Relaxed structures: InAs

In InAs, every As atom was replaced by P or Sb. Each began in the structure of InAs, and the atoms and the lattice relaxed within its symmetry.

InSb (P63mc), relaxed in PBEsol (GPAW):
{"group": "P6_3mc", "cell": {"a": 4.58, "c": 7.538}, "sites": [["In", "2b", "1/3", "2/3", 0.001], ["Sb", "2b", "1/3", "2/3", 0.375]]}
